Relaxed structures: ScAlO3

One point defect at a time was put into ScAlO3: O vacancy; Al vacancy; Al-on-Sc antisite. The perfect cell has 40 atoms. Its lattice was held, and the atoms relaxed.

A neutral Al-on-Sc antisite in ScAlO3 (R3c), 40-atom cell, relaxed in PBEsol (VASP):
{"group": "R3", "cell": {"a": 10.14, "c": 13.141}, "sites": [["Al", "3a", 0, 0, 0.3511], ["Al", "3a", 0, 0, 0.6473], ["Al", "3a", 0, 0, 0.8517], ["Al", "9b", 0.0043, 0.5016, 0.3505], ["Al", "9b", 0.1685, 0.3382, 0.1855], ["O", "9b", 0.0061, 0.8267, 0.5896], ["O", "9b", 0.0062, 0.1977, 0.0881], ["O", "9b", 0.0063, 0.6953, 0.0891], ["O", "9b", 0.0091, 0.3122, 0.587], ["O", "9b", 0.0181, 0.1531, 0.7517], ["O", "9b", 0.0259, 0.8638, 0.255], ["O", "9b", 0.1755, 0.0321, 0.4194], ["O", "9b", 0.1771, 0.1461, 0.921], ["Sc", "3a", 0, 0, 0.134], ["Sc", "9b", 0.003, 0.5007, 0.1339], ["Sc", "9b", 0.1666, 0.3341, 0.9679]]}
